Relaxed structures: SnGe

In SnGe, one Sn atom in 16 (site 3 of 4) was replaced by Mn or Ga. All runs used one cell of 32 atoms, in which the atoms and the lattice relaxed.

SnGe (P3m1), relaxed in r2SCAN (VASP):
{"group": "P3m1", "cell": {"a": 4.319, "c": 14.315}, "sites": [["Ge", "1a", 0, 0, 0.2936], ["Ge", "1a", 0, 0, 0.4676], ["Ge", "1a", 0, 0, 0.9693], ["Ge", "1c", "2/3", "1/3", 0.5178], ["Sn", "1a", 0, 0, 0.7846], ["Sn", "1c", "2/3", "1/3", 0.0321], ["Sn", "1c", "2/3", "1/3", 0.2314], ["Sn", "1c", "2/3", "1/3", 0.7036]]}

SnGe (P3m1), relaxed in PBEsol (GPAW):
{"group": "P3m1", "cell": {"a": 4.304, "c": 14.246}, "sites": [["Ge", "1a", 0, 0, 0.2931], ["Ge", "1a", 0, 0, 0.4679], ["Ge", "1a", 0, 0, 0.9697], ["Ge", "1c", "2/3", "1/3", 0.5176], ["Sn", "1a", 0, 0, 0.7847], ["Sn", "1c", "2/3", "1/3", 0.0323], ["Sn", "1c", "2/3", "1/3", 0.2311], ["Sn", "1c", "2/3", "1/3", 0.7036]]}

SnGe (P3m1), relaxed in LDA (CP2K):
{"group": "P3m1", "cell": {"a": 4.241, "c": 14.025}, "sites": [["Ge", "1a", 0, 0, 0.0306], ["Ge", "1a", 0, 0, 0.5323], ["Ge", "1a", 0, 0, 0.707], ["Ge", "1c", "2/3", "1/3", 0.4817], ["Sn", "1a", 0, 0, 0.2161], ["Sn", "1c", "2/3", "1/3", 0.2954], ["Sn", "1c", "2/3", "1/3", 0.7692], ["Sn", "1c", "2/3", "1/3", 0.9677]]}

Mn substituting for Sn (site 3 of 4) in SnGe (P3m1), 1 in 16, spin-polarized, relaxed in r2SCAN (VASP):
{"group": "P3m1", "cell": {"a": 8.545, "c": 14.409}, "sites": [["Ge", "1a", 0, 0, 0.4839], ["Ge", "1c", "2/3", "1/3", 0.0266], ["Ge", "1c", "2/3", "1/3", 0.5366], ["Ge", "1c", "2/3", "1/3", 0.7099], ["Ge", "3d", 0.1579, 0.3158, 0.7071], ["Ge", "3d", 0.1637, 0.3275, 0.0307], ["Ge", "3d", 0.1675, 0.335, 0.5356], ["Ge", "3d", 0.5003, 0.0006, 0.484], ["Mn", "1a", 0, 0, 0.7685], ["Sn", "1a", 0, 0, 0.2999], ["Sn", "1a", 0, 0, 0.9566], ["Sn", "1c", "2/3", "1/3", 0.2096], ["Sn", "3d", 0.004, 0.502, 0.9658], ["Sn", "3d", 0.0064, 0.5032, 0.7669], ["Sn", "3d", 0.1673, 0.3345, 0.2127], ["Sn", "3d", 0.5011, 0.0022, 0.3001]]}

Mn substituting for Sn (site 3 of 4) in SnGe (P3m1), 1 in 16, spin-polarized, relaxed in PBEsol (GPAW):
{"group": "P3m1", "cell": {"a": 8.499, "c": 14.34}, "sites": [["Ge", "1a", 0, 0, 0.4847], ["Ge", "1c", "2/3", "1/3", 0.0259], ["Ge", "1c", "2/3", "1/3", 0.5365], ["Ge", "1c", "2/3", "1/3", 0.7105], ["Ge", "3d", 0.1549, 0.3099, 0.7087], ["Ge", "3d", 0.1632, 0.3265, 0.0297], ["Ge", "3d", 0.1672, 0.3343, 0.5361], ["Ge", "3d", 0.5002, 0.0004, 0.4847], ["Mn", "1a", 0, 0, 0.769], ["Sn", "1a", 0, 0, 0.3004], ["Sn", "1a", 0, 0, 0.9535], ["Sn", "1c", "2/3", "1/3", 0.2091], ["Sn", "3d", 0.0042, 0.5021, 0.9651], ["Sn", "3d", 0.007, 0.5035, 0.7668], ["Sn", "3d", 0.167, 0.334, 0.2121], ["Sn", "3d", 0.501, 0.0019, 0.3003]]}

Mn substituting for Sn (site 3 of 4) in SnGe (P3m1), 1 in 16, spin-polarized, relaxed in LDA (CP2K):
{"group": "P3m1", "cell": {"a": 8.385, "c": 14.109}, "sites": [["Ge", "1a", 0, 0, 0.4837], ["Ge", "1c", "2/3", "1/3", 0.0267], ["Ge", "1c", "2/3", "1/3", 0.5362], ["Ge", "1c", "2/3", "1/3", 0.7103], ["Ge", "3d", 0.1554, 0.3109, 0.7085], ["Ge", "3d", 0.1636, 0.3273, 0.0301], ["Ge", "3d", 0.1672, 0.3345, 0.5358], ["Ge", "3d", 0.5002, 0.0004, 0.4839], ["Mn", "1a", 0, 0, 0.7697], ["Sn", "1a", 0, 0, 0.2991], ["Sn", "1a", 0, 0, 0.955], ["Sn", "1c", "2/3", "1/3", 0.2106], ["Sn", "3d", 0.0036, 0.5018, 0.9653], ["Sn", "3d", 0.0063, 0.5032, 0.7672], ["Sn", "3d", 0.167, 0.334, 0.213], ["Sn", "3d", 0.5008, 0.0016, 0.2991]]}

Ga substituting for Sn (site 3 of 4) in SnGe (P3m1), 1 in 16, relaxed in r2SCAN (VASP):
{"group": "P3m1", "cell": {"a": 8.567, "c": 14.295}, "sites": [["Ga", "1a", 0, 0, 0.7666], ["Ge", "1a", 0, 0, 0.4835], ["Ge", "1c", "2/3", "1/3", 0.0296], ["Ge", "1c", "2/3", "1/3", 0.5344], ["Ge", "1c", "2/3", "1/3", 0.7081], ["Ge", "3d", 0.0009, 0.5005, 0.484], ["Ge", "3d", 0.1583, 0.3166, 0.7101], ["Ge", "3d", 0.1641, 0.3281, 0.0285], ["Ge", "3d", 0.1663, 0.3326, 0.5365], ["Sn", "1a", 0, 0, 0.2987], ["Sn", "1a", 0, 0, 0.9545], ["Sn", "1c", "2/3", "1/3", 0.2137], ["Sn", "3d", 0.0009, 0.5005, 0.2985], ["Sn", "3d", 0.0014, 0.5007, 0.9662], ["Sn", "3d", 0.0043, 0.5021, 0.7673], ["Sn", "3d", 0.1662, 0.3325, 0.2124]]}

Ga substituting for Sn (site 3 of 4) in SnGe (P3m1), 1 in 16, relaxed in PBEsol (GPAW):
{"group": "P3m1", "cell": {"a": 8.543, "c": 14.23}, "sites": [["Ga", "1a", 0, 0, 0.7671], ["Ge", "1a", 0, 0, 0.4839], ["Ge", "1c", "2/3", "1/3", 0.0287], ["Ge", "1c", "2/3", "1/3", 0.5343], ["Ge", "1c", "2/3", "1/3", 0.7089], ["Ge", "3d", 0.0008, 0.5004, 0.4842], ["Ge", "3d", 0.1585, 0.317, 0.7105], ["Ge", "3d", 0.1639, 0.3279, 0.0284], ["Ge", "3d", 0.1664, 0.3328, 0.5361], ["Sn", "1a", 0, 0, 0.2988], ["Sn", "1a", 0, 0, 0.9546], ["Sn", "1c", "2/3", "1/3", 0.2132], ["Sn", "3d", 0.0006, 0.5003, 0.2985], ["Sn", "3d", 0.0018, 0.5009, 0.966], ["Sn", "3d", 0.0047, 0.5023, 0.7673], ["Sn", "3d", 0.1663, 0.3325, 0.2126]]}

Ga substituting for Sn (site 3 of 4) in SnGe (P3m1), 1 in 16, relaxed in LDA (CP2K):
{"group": "P3m1", "cell": {"a": 8.419, "c": 14.006}, "sites": [["Ga", "1a", 0, 0, 0.7679], ["Ge", "1a", 0, 0, 0.4828], ["Ge", "1c", "2/3", "1/3", 0.0292], ["Ge", "1c", "2/3", "1/3", 0.5343], ["Ge", "1c", "2/3", "1/3", 0.7088], ["Ge", "3d", 0.0008, 0.5004, 0.4833], ["Ge", "3d", 0.1583, 0.3167, 0.7104], ["Ge", "3d", 0.1641, 0.3283, 0.0289], ["Ge", "3d", 0.1664, 0.3327, 0.536], ["Sn", "1a", 0, 0, 0.2976], ["Sn", "1a", 0, 0, 0.9553], ["Sn", "1c", "2/3", "1/3", 0.2141], ["Sn", "3d", 0.0005, 0.5002, 0.2973], ["Sn", "3d", 0.0016, 0.5008, 0.9661], ["Sn", "3d", 0.0045, 0.5022, 0.7679], ["Sn", "3d", 0.1663, 0.3326, 0.2135]]}
